Trigonal Ca2Mg3Al from first principles

This crystal was derived from Ca2Mg3Zn (R-3m) by replacing Zn by Al.

Method
Our DFT code relaxed the cell in r2SCAN, with our DFT code's soft PAW datasets, plane waves to 500 eV, Gaussian smearing of 0.1 eV. A copy was also relaxed with PBEsol (our DFT code).

Computing times, on virtual CPUs of a shared AMD EPYC server
Method | k-points | One run
r2SCAN (our DFT code) | 7×7×7 | 37 s on 1 CPU
PBEsol (our DFT code) | 7×7×7 | 22 s on 1 CPU
r2SCAN+D4 (VASP) | 7×7×7 | not given
HSE06 (our DFT code) | 6×6×6 | 65 s on 4 CPUs
One run is the wall time to compute the 6-atom cell from scratch, at fixed geometry with those k-points, plus any analysis of its bands, orbitals and charges, which differs between methods.

The plasma energy is the unscreened one, from the bands' slopes on the Fermi surface, which was sampled on a fine grid of its own, and not on the k-mesh. It is not the plasmon's energy, which is shifted by transitions between bands. Among metals that have been measured, Drude fits to optical data mostly come within 10% of such values for simple and noble metals. They are up to about 40% lower for transition metals and their compounds, and lower still for strongly correlated ones. The mean over directions is a root mean square. The resistivity is only the part that phonons cause in a perfect, ordered crystal, by the Boltzmann equation with harmonic phonons and no thermal expansion. In tests, half of 74 compounds measured 1.1 to 2 times r2SCAN's value, or 1.2 to 2.1 times PBEsol's, in part from their defects. A quarter measured more, carbides often several times as much, and a few about a third less than was computed. The mean over directions is the inverse of the mean conductivity, and is near a polycrystal's value.

Structure
data_Ca2Mg3Al
_symmetry_space_group_name_H-M 'R-3m'
_symmetry_Int_Tables_number 166
_cell_length_a 6.047
_cell_length_b 6.047
_cell_length_c 14.889
_cell_angle_alpha 90
_cell_angle_beta 90
_cell_angle_gamma 120
loop_
_atom_site_label
_atom_site_fract_x
_atom_site_fract_y
_atom_site_fract_z
Mg1 0 0.5 0.5
Ca1 0 0 0.3729
Al1 0 0 0

Properties
Property | r2SCAN | PBEsol
Formation energy (eV/atom) | −0.159 | −0.149
Volume per atom (Å³) | 26.19 | 25.63
Resistivity from phonons at 300 K (mean over directions), in μΩ cm | 15.0 | 15.2
Drude plasma energy (mean over directions), in eV | 4.74 | 4.79

It has no band gap in r2SCAN. It has none in HSE06 either.

Stability
At 0 K, r2SCAN finds no imaginary vibration in a supercell of 48 atoms.